Relaxed structures: Cu2O

Films of Cu2O with (111) faces were cut to different thicknesses. Each has the bulk's composition, and bare surfaces. The in-plane lattice was held at the bulk's, and all atoms relaxed.

Cu2O (Pn-3m), relaxed in PBE+U (SIESTA):
{"group": "Pn-3m", "origin": 2, "cell": {"a": 4.335}, "sites": [["Cu", "4b", 0, 0, 0], ["O", "2a", 0.25, 0.25, 0.25]]}

The (111) surface of Cu2O (Pn-3m), 5.0 Å film, relaxed in PBE+U (SIESTA):
12
Lattice="6.1301 0 0 -3.0651 5.3088 0 0 0 16.7308" pbc="T T F"
O 3.065 1.77 6.367
Cu 3.065 0.063 7.071
Cu 1.587 2.623 7.071
Cu 4.543 2.623 7.071
Cu 0 0 7.262
O 0 3.539 7.519
O 0 0 9.212
Cu 0 3.539 9.469
Cu 1.587 0.916 9.66
Cu 4.543 0.916 9.66
Cu 3.065 3.476 9.66
O 3.065 1.77 10.364

The (111) surface of Cu2O (Pn-3m), 7.5 Å film, relaxed in PBE+U (SIESTA):
18
Lattice="6.1301 0 0 -3.0651 5.3088 0 0 0 19.2179" pbc="T T F"
O 3.065 1.77 6.479
Cu 0 0 7.072
Cu 3.065 0.064 7.208
Cu 1.588 2.623 7.208
Cu 4.542 2.623 7.208
O 0 3.539 7.702
O 0 0 8.991
Cu 1.533 0.885 9.609
Cu 4.598 0.885 9.609
Cu 0 3.539 9.609
Cu 3.065 3.539 9.609
O 3.065 1.77 10.227
O 0 3.539 11.516
Cu 0 1.706 12.01
Cu -1.588 4.456 12.01
Cu 1.588 4.456 12.01
Cu 3.065 1.77 12.146
O 0 0 12.739

The (111) surface of Cu2O (Pn-3m), 9.9 Å film, relaxed in PBE (GPAW):
24
Lattice="6.1115 0 0 -3.0558 5.2928 0 0 0 21.7051" pbc="T T F"
O 3.056 1.764 6.415
Cu 3.056 0.063 7.12
Cu 1.582 2.615 7.12
Cu 4.529 2.615 7.12
Cu 0 0 7.152
O 0 3.529 7.597
O 0 0 9.059
Cu 0 3.529 9.487
Cu 1.531 0.884 9.684
Cu 4.581 0.884 9.684
Cu 3.056 3.525 9.684
O 3.056 1.764 10.333
O 0 3.529 11.372
Cu 0 1.767 12.021
Cu -1.525 4.409 12.021
Cu 1.525 4.409 12.021
Cu 3.056 1.764 12.218
O 0 0 12.647
O 3.056 1.764 14.109
Cu 0 0 14.553
Cu -1.473 2.678 14.585
Cu 1.473 2.678 14.585
Cu 0 5.23 14.585
O 0 3.529 15.29

The (111) surface of Cu2O (Pn-3m), 9.9 Å film, relaxed in PBE+U (SIESTA):
24
Lattice="6.1301 0 0 -3.0651 5.3088 0 0 0 21.7051" pbc="T T F"
O 3.065 1.77 6.436
Cu 0 0 7.129
Cu 3.065 0.068 7.155
Cu 1.591 2.621 7.155
Cu 4.539 2.621 7.155
O 0 3.539 7.605
O 0 0 9.053
Cu 0 3.539 9.498
Cu 1.534 0.886 9.68
Cu 4.596 0.886 9.68
Cu 3.065 3.537 9.68
O 3.065 1.77 10.325
O 0 3.539 11.38
Cu 0 1.772 12.025
Cu -1.531 4.423 12.025
Cu 1.531 4.423 12.025
Cu 3.065 1.77 12.208
O 0 0 12.652
O 3.065 1.77 14.101
Cu -1.474 2.688 14.55
Cu 1.474 2.688 14.55
Cu 0 5.241 14.55
Cu 0 0 14.576
O 0 3.539 15.27
